Relaxed structures: CsClF6

In CsClF6, every Cl atom was replaced by Br or I. Each began in the structure of CsClF6, and the atoms and the lattice relaxed within its symmetry.

CsClF6 (R-3m), relaxed in revTPSS (VASP):
{"group": "R-3m", "cell": {"a": 5.77, "c": 15.35}, "sites": [["Cl", "3b", 0, 0, 0.5], ["Cs", "3a", 0, 0, 0], ["F", "18h", 0.0363, 0.5182, 0.0987]]}

CsClF6 (R-3m), relaxed in mBEEF (VASP):
{"group": "R-3m", "cell": {"a": 5.697, "c": 15.283}, "sites": [["Cl", "3b", 0, 0, 0.5], ["Cs", "3a", 0, 0, 0], ["F", "18h", 0.0365, 0.5183, 0.0995]]}

CsClF6 (R-3m), relaxed in PBEsol+D3(BJ) (SIESTA):
{"group": "R-3m", "cell": {"a": 5.619, "c": 14.96}, "sites": [["Cl", "3b", 0, 0, 0.5], ["Cs", "3a", 0, 0, 0], ["F", "18h", 0.027, 0.5135, 0.097]]}

CsBrF6 (R-3m), relaxed in r2SCAN (our DFT code):
{"group": "R-3m", "cell": {"a": 5.773, "c": 15.621}, "sites": [["Br", "3b", 0, 0, 0.5], ["Cs", "3a", 0, 0, 0], ["F", "18h", 0.0262, 0.5131, 0.0972]]}

CsBrF6 (R-3m), relaxed in revTPSS (VASP):
{"group": "R-3m", "cell": {"a": 5.835, "c": 15.863}, "sites": [["Br", "3b", 0, 0, 0.5], ["Cs", "3a", 0, 0, 0], ["F", "18h", 0.027, 0.5135, 0.0975]]}

CsBrF6 (R-3m), relaxed in mBEEF (VASP):
{"group": "R-3m", "cell": {"a": 5.732, "c": 15.781}, "sites": [["Br", "3b", 0, 0, 0.5], ["Cs", "3a", 0, 0, 0], ["F", "18h", 0.0251, 0.5126, 0.0982]]}

CsBrF6 (R-3m), relaxed in PBEsol+D3(BJ) (SIESTA):
{"group": "R-3m", "cell": {"a": 5.667, "c": 15.424}, "sites": [["Br", "3b", 0, 0, 0.5], ["Cs", "3a", 0, 0, 0], ["F", "18h", 0.0151, 0.5075, 0.0954]]}

CsIF6 (R-3m), unstable to distortion according to a learned potential, relaxed in PBEsol (our DFT code) (doubtful: two programs disagree under PBEsol):
{"group": "R-3m", "cell": {"a": 5.914, "c": 16.589}, "sites": [["Cs", "3a", 0, 0, 0], ["F", "18h", 0.0173, 0.5087, 0.096], ["I", "3b", 0, 0, 0.5]]}

CsIF6 (R-3m), unstable to distortion according to a learned potential, relaxed in revTPSS (VASP):
{"group": "R-3m", "cell": {"a": 5.939, "c": 16.59}, "sites": [["Cs", "3a", 0, 0, 0], ["F", "18h", 0.0173, 0.5086, 0.0959], ["I", "3b", 0, 0, 0.5]]}

CsIF6 (R-3m), unstable to distortion according to a learned potential, relaxed in mBEEF (VASP):
{"group": "R-3m", "cell": {"a": 5.82, "c": 16.449}, "sites": [["Cs", "3a", 0, 0, 0], ["F", "18h", 0.0128, 0.5064, 0.096], ["I", "3b", 0, 0, 0.5]]}

CsIF6 (R-3m), unstable to distortion according to a learned potential, relaxed in HSE06 (our DFT code):
{"group": "R-3m", "cell": {"a": 6.009, "c": 16.938}, "sites": [["Cs", "3a", 0, 0, 0], ["F", "18h", 0.025, 0.5125, 0.0979], ["I", "3b", 0, 0, 0.5]]}

CsIF6 (R-3m), unstable to distortion according to a learned potential, relaxed in PBEsol+D3(BJ) (SIESTA):
{"group": "R-3m", "cell": {"a": 5.762, "c": 16.088}, "sites": [["Cs", "3a", 0, 0, 0], ["F", "18h", 0.0028, 0.5014, 0.0927], ["I", "3b", 0, 0, 0.5]]}

CsBrF6 (R-3m), held on the lattice of CsClF6, relaxed in r2SCAN (our DFT code):
{"group": "R-3m", "cell": {"a": 5.726, "c": 15.144}, "sites": [["Br", "3b", 0, 0, 0.5], ["Cs", "3a", 0, 0, 0], ["F", "18h", 0.0227, 0.5114, 0.0956]]}

CsBrF6 (R-3m), held on the lattice of CsClF6, relaxed in PBEsol (our DFT code):
{"group": "R-3m", "cell": {"a": 5.756, "c": 15.324}, "sites": [["Br", "3b", 0, 0, 0.5], ["Cs", "3a", 0, 0, 0], ["F", "18h", 0.0249, 0.5124, 0.096]]}

CsBrF6 (R-3m), held on the lattice of CsClF6, relaxed in revTPSS (VASP):
{"group": "R-3m", "cell": {"a": 5.77, "c": 15.351}, "sites": [["Br", "3b", 0, 0, 0.5], ["Cs", "3a", 0, 0, 0], ["F", "18h", 0.0226, 0.5113, 0.0958]]}

CsBrF6 (R-3m), held on the lattice of CsClF6, relaxed in mBEEF (VASP):
{"group": "R-3m", "cell": {"a": 5.696, "c": 15.287}, "sites": [["Br", "3b", 0, 0, 0.5], ["Cs", "3a", 0, 0, 0], ["F", "18h", 0.0224, 0.5112, 0.0966]]}

CsBrF6 (R-3m), held on the lattice of CsClF6, relaxed in HSE06 (our DFT code):
{"group": "R-3m", "cell": {"a": 5.848, "c": 15.623}, "sites": [["Br", "3b", 0, 0, 0.5], ["Cs", "3a", 0, 0, 0], ["F", "18h", 0.0334, 0.5167, 0.098]]}

CsBrF6 (R-3m), held on the lattice of CsClF6, relaxed in PBEsol+D3(BJ) (SIESTA):
{"group": "R-3m", "cell": {"a": 5.619, "c": 14.962}, "sites": [["Br", "3b", 0, 0, 0.5], ["Cs", "3a", 0, 0, 0], ["F", "18h", 0.0114, 0.5057, 0.0939]]}
